Relaxed structures: CdGeP2

In CdGeP2, one Cd atom in 16 was replaced by Zr or Hf. All runs used one cell of 64 atoms, in which the atoms and the lattice relaxed.

CdGeP2 (I-42d), relaxed in N12 (VASP):
{"group": "I-42d", "cell": {"a": 5.699, "c": 10.785}, "sites": [["Cd", "4a", 0, 0, 0], ["Ge", "4b", 0, 0, 0.5], ["P", "8d", 0.2177, 0.25, 0.625]]}

Zr substituting for Cd in CdGeP2 (I-42d), 1 in 16, spin-polarized, relaxed in HSE06 (our DFT code):
{"group": "I-4", "cell": {"a": 11.532, "c": 21.7}, "sites": [["Cd", "2c", 0, 0.5, 0.25], ["Cd", "4e", 0, 0, 0.25], ["Cd", "8g", 0.0003, 0.7493, 0.3752], ["Cd", "8g", 0.0007, 0.7482, 0.8739], ["Cd", "8g", 0.2499, 0.25, 0], ["Ge", "2a", 0, 0, 0], ["Ge", "2b", 0, 0, 0.5], ["Ge", "4f", 0, 0.5, 0.5001], ["Ge", "8g", 0, 0.2484, 0.6242], ["Ge", "8g", 0.0004, 0.7505, 0.1248], ["Ge", "8g", 0.2481, 0.749, 0.2504], ["P", "8g", 0.1074, 0.3745, 0.0623], ["P", "8g", 0.108, 0.3746, 0.5623], ["P", "8g", 0.1086, 0.876, 0.5621], ["P", "8g", 0.1095, 0.8761, 0.063], ["P", "8g", 0.1233, 0.6437, 0.6887], ["P", "8g", 0.1242, 0.6416, 0.1872], ["P", "8g", 0.1246, 0.1425, 0.1875], ["P", "8g", 0.1252, 0.1413, 0.6872], ["Zr", "2d", 0, 0.5, 0.75]]}

Zr substituting for Cd in CdGeP2 (I-42d), 1 in 16, spin-polarized, relaxed in PBEsol (our DFT code):
{"group": "I-4", "cell": {"a": 11.435, "c": 21.711}, "sites": [["Cd", "2c", 0, 0.5, 0.25], ["Cd", "4e", 0, 0, 0.2501], ["Cd", "8g", 0.0002, 0.7489, 0.3753], ["Cd", "8g", 0.0011, 0.7474, 0.8735], ["Cd", "8g", 0.2497, 0.2501, 0.9998], ["Ge", "2a", 0, 0, 0], ["Ge", "2b", 0, 0, 0.5], ["Ge", "4f", 0, 0.5, 0.5], ["Ge", "8g", 0.0004, 0.2481, 0.6239], ["Ge", "8g", 0.0006, 0.7508, 0.1247], ["Ge", "8g", 0.2476, 0.7489, 0.2506], ["P", "8g", 0.1094, 0.3743, 0.0623], ["P", "8g", 0.1103, 0.3746, 0.5621], ["P", "8g", 0.1108, 0.8762, 0.5621], ["P", "8g", 0.1123, 0.8767, 0.0632], ["P", "8g", 0.1227, 0.642, 0.6888], ["P", "8g", 0.1239, 0.6394, 0.1872], ["P", "8g", 0.1245, 0.1405, 0.1875], ["P", "8g", 0.1253, 0.1389, 0.6871], ["Zr", "2d", 0, 0.5, 0.75]]}

Zr substituting for Cd in CdGeP2 (I-42d), 1 in 16, spin-polarized, relaxed in r2SCAN (our DFT code):
{"group": "I-4", "cell": {"a": 11.529, "c": 21.694}, "sites": [["Cd", "2c", 0, 0.5, 0.25], ["Cd", "4e", 0, 0, 0.2501], ["Cd", "8g", 0.0002, 0.7492, 0.3753], ["Cd", "8g", 0.0008, 0.7483, 0.8741], ["Cd", "8g", 0.2498, 0.7499, 0.5001], ["Ge", "2a", 0, 0, 0], ["Ge", "2b", 0, 0, 0.5], ["Ge", "4f", 0, 0.5, 0.5001], ["Ge", "8g", 0, 0.2483, 0.6241], ["Ge", "8g", 0.0004, 0.7505, 0.1248], ["Ge", "8g", 0.248, 0.7491, 0.2505], ["P", "8g", 0.1077, 0.3745, 0.0623], ["P", "8g", 0.1083, 0.3746, 0.5622], ["P", "8g", 0.1088, 0.876, 0.5621], ["P", "8g", 0.1098, 0.8761, 0.0629], ["P", "8g", 0.1234, 0.6432, 0.6886], ["P", "8g", 0.1241, 0.6413, 0.1872], ["P", "8g", 0.1246, 0.1423, 0.1875], ["P", "8g", 0.1252, 0.1409, 0.6871], ["Zr", "2d", 0, 0.5, 0.75]]}

Zr substituting for Cd in CdGeP2 (I-42d), 1 in 16, spin-polarized, relaxed in N12 (VASP):
{"group": "I-4", "cell": {"a": 11.4, "c": 21.616}, "sites": [["Cd", "2c", 0, 0.5, 0.25], ["Cd", "4e", 0, 0, 0.2501], ["Cd", "8g", 0.0001, 0.7493, 0.3753], ["Cd", "8g", 0.0012, 0.748, 0.8739], ["Cd", "8g", 0.2497, 0.2502, 0.9998], ["Ge", "2a", 0, 0, 0], ["Ge", "2b", 0, 0, 0.5], ["Ge", "4f", 0, 0.5, 0], ["Ge", "8g", 0.0004, 0.2486, 0.6241], ["Ge", "8g", 0.0005, 0.7506, 0.1248], ["Ge", "8g", 0.2482, 0.7494, 0.2505], ["P", "8g", 0.1083, 0.3745, 0.0624], ["P", "8g", 0.1091, 0.3747, 0.5621], ["P", "8g", 0.1095, 0.8759, 0.5622], ["P", "8g", 0.1107, 0.8763, 0.0631], ["P", "8g", 0.1223, 0.6416, 0.6889], ["P", "8g", 0.1243, 0.6409, 0.1872], ["P", "8g", 0.1245, 0.1417, 0.1876], ["P", "8g", 0.1252, 0.1403, 0.6871], ["Zr", "2d", 0, 0.5, 0.75]]}

Zr substituting for Cd in CdGeP2 (I-42d), 1 in 16, spin-polarized, relaxed in r2SCAN+rVV10 (our DFT code):
{"group": "I-4", "cell": {"a": 11.491, "c": 21.601}, "sites": [["Cd", "2c", 0, 0.5, 0.25], ["Cd", "4e", 0, 0, 0.25], ["Cd", "8g", 0.0002, 0.7491, 0.3753], ["Cd", "8g", 0.0008, 0.7481, 0.8739], ["Cd", "8g", 0.2498, 0.2501, 0.9999], ["Ge", "2a", 0, 0, 0], ["Ge", "2b", 0, 0, 0.5], ["Ge", "4f", 0, 0.5, 0.5001], ["Ge", "8g", 0.0001, 0.2482, 0.6241], ["Ge", "8g", 0.0004, 0.7506, 0.1247], ["Ge", "8g", 0.2478, 0.7489, 0.2505], ["P", "8g", 0.1078, 0.3745, 0.0623], ["P", "8g", 0.1084, 0.3746, 0.5623], ["P", "8g", 0.1091, 0.8761, 0.5621], ["P", "8g", 0.1101, 0.8763, 0.063], ["P", "8g", 0.1235, 0.6434, 0.6886], ["P", "8g", 0.124, 0.6411, 0.1872], ["P", "8g", 0.1246, 0.1421, 0.1875], ["P", "8g", 0.1252, 0.1407, 0.6872], ["Zr", "2d", 0, 0.5, 0.75]]}

Hf substituting for Cd in CdGeP2 (I-42d), 1 in 16, spin-polarized, relaxed in HSE06 (our DFT code):
{"group": "I-4", "cell": {"a": 11.525, "c": 21.71}, "sites": [["Cd", "2c", 0, 0.5, 0.25], ["Cd", "4e", 0, 0, 0.2502], ["Cd", "8g", 0.0002, 0.7494, 0.3753], ["Cd", "8g", 0.0011, 0.7479, 0.8737], ["Cd", "8g", 0.2497, 0.7498, 0.5001], ["Ge", "2a", 0, 0, 0], ["Ge", "2b", 0, 0, 0.5], ["Ge", "4f", 0, 0.5, 0], ["Ge", "8g", 0.0004, 0.2491, 0.6242], ["Ge", "8g", 0.0006, 0.7505, 0.1248], ["Ge", "8g", 0.2484, 0.7493, 0.2506], ["Hf", "2d", 0, 0.5, 0.75], ["P", "8g", 0.1074, 0.3745, 0.0624], ["P", "8g", 0.1083, 0.3748, 0.5621], ["P", "8g", 0.1084, 0.8757, 0.5622], ["P", "8g", 0.1099, 0.8763, 0.0631], ["P", "8g", 0.1217, 0.6421, 0.6895], ["P", "8g", 0.1244, 0.1425, 0.1875], ["P", "8g", 0.1246, 0.6418, 0.1873], ["P", "8g", 0.1251, 0.1414, 0.6871]]}

Hf substituting for Cd in CdGeP2 (I-42d), 1 in 16, spin-polarized, relaxed in PBEsol (our DFT code):
{"group": "I-4", "cell": {"a": 11.433, "c": 21.728}, "sites": [["Cd", "2c", 0, 0.5, 0.25], ["Cd", "4e", 0, 0, 0.2502], ["Cd", "8g", 0.0001, 0.749, 0.3753], ["Cd", "8g", 0.0015, 0.7474, 0.8734], ["Cd", "8g", 0.2494, 0.2503, 0.9997], ["Ge", "2a", 0, 0, 0], ["Ge", "2b", 0, 0, 0.5], ["Ge", "4f", 0, 0.5, 0.0001], ["Ge", "8g", 0.0006, 0.7508, 0.1247], ["Ge", "8g", 0.0013, 0.2488, 0.6239], ["Ge", "8g", 0.2479, 0.7492, 0.2507], ["Hf", "2d", 0, 0.5, 0.75], ["P", "8g", 0.1095, 0.3743, 0.0624], ["P", "8g", 0.1106, 0.8757, 0.5622], ["P", "8g", 0.1107, 0.3749, 0.5618], ["P", "8g", 0.1125, 0.8768, 0.0633], ["P", "8g", 0.1211, 0.6405, 0.6894], ["P", "8g", 0.1242, 0.6397, 0.1872], ["P", "8g", 0.1243, 0.1404, 0.1876], ["P", "8g", 0.1252, 0.1389, 0.687]]}

Hf substituting for Cd in CdGeP2 (I-42d), 1 in 16, spin-polarized, relaxed in r2SCAN (our DFT code):
{"group": "I-4", "cell": {"a": 11.519, "c": 21.706}, "sites": [["Cd", "2c", 0, 0.5, 0.25], ["Cd", "4e", 0, 0, 0.2502], ["Cd", "8g", 0, 0.7494, 0.3753], ["Cd", "8g", 0.0012, 0.748, 0.8738], ["Cd", "8g", 0.2496, 0.7497, 0.5002], ["Ge", "2a", 0, 0, 0], ["Ge", "2b", 0, 0, 0.5], ["Ge", "4f", 0, 0.5, 0.0001], ["Ge", "8g", 0.0005, 0.2492, 0.6241], ["Ge", "8g", 0.0006, 0.7506, 0.1248], ["Ge", "8g", 0.2483, 0.7496, 0.2507], ["Hf", "2d", 0, 0.5, 0.75], ["P", "8g", 0.1077, 0.3745, 0.0624], ["P", "8g", 0.1086, 0.8757, 0.5622], ["P", "8g", 0.1086, 0.3748, 0.5619], ["P", "8g", 0.1102, 0.8763, 0.0631], ["P", "8g", 0.1215, 0.6412, 0.6896], ["P", "8g", 0.1244, 0.1422, 0.1875], ["P", "8g", 0.1246, 0.6417, 0.1873], ["P", "8g", 0.1251, 0.1411, 0.687]]}

Hf substituting for Cd in CdGeP2 (I-42d), 1 in 16, spin-polarized, relaxed in N12 (VASP):
{"group": "I-4", "cell": {"a": 11.394, "c": 21.624}, "sites": [["Cd", "2c", 0, 0.5, 0.25], ["Cd", "4e", 0, 0, 0.2503], ["Cd", "8g", 0, 0.7494, 0.3753], ["Cd", "8g", 0.0018, 0.7481, 0.8737], ["Cd", "8g", 0.2495, 0.7495, 0.5003], ["Ge", "2a", 0, 0, 0], ["Ge", "2b", 0, 0, 0.5], ["Ge", "4f", 0, 0.5, 0.0002], ["Ge", "8g", 0.0007, 0.7506, 0.1248], ["Ge", "8g", 0.0012, 0.2494, 0.6241], ["Ge", "8g", 0.2487, 0.7498, 0.2506], ["Hf", "2d", 0, 0.5, 0.75], ["P", "8g", 0.1084, 0.3745, 0.0625], ["P", "8g", 0.1092, 0.8754, 0.5624], ["P", "8g", 0.1095, 0.3749, 0.5617], ["P", "8g", 0.1111, 0.8765, 0.0632], ["P", "8g", 0.1205, 0.6395, 0.6894], ["P", "8g", 0.1241, 0.1417, 0.1876], ["P", "8g", 0.1246, 0.6411, 0.1873], ["P", "8g", 0.1251, 0.1405, 0.687]]}

Hf substituting for Cd in CdGeP2 (I-42d), 1 in 16, spin-polarized, relaxed in r2SCAN+rVV10 (our DFT code):
{"group": "I-4", "cell": {"a": 11.482, "c": 21.611}, "sites": [["Cd", "2c", 0, 0.5, 0.25], ["Cd", "4e", 0, 0, 0.2502], ["Cd", "8g", 0.0001, 0.7493, 0.3753], ["Cd", "8g", 0.0011, 0.7478, 0.8737], ["Cd", "8g", 0.2497, 0.7497, 0.5002], ["Ge", "2a", 0, 0, 0], ["Ge", "2b", 0, 0, 0.5], ["Ge", "4f", 0, 0.5, 0], ["Ge", "8g", 0.0004, 0.249, 0.6241], ["Ge", "8g", 0.0006, 0.7506, 0.1248], ["Ge", "8g", 0.2482, 0.7494, 0.2507], ["Hf", "2d", 0, 0.5, 0.75], ["P", "8g", 0.1078, 0.3745, 0.0624], ["P", "8g", 0.1088, 0.3747, 0.562], ["P", "8g", 0.1089, 0.8758, 0.5622], ["P", "8g", 0.1105, 0.8765, 0.0631], ["P", "8g", 0.1216, 0.6415, 0.6896], ["P", "8g", 0.1244, 0.1421, 0.1875], ["P", "8g", 0.1245, 0.6414, 0.1873], ["P", "8g", 0.1251, 0.1408, 0.687]]}
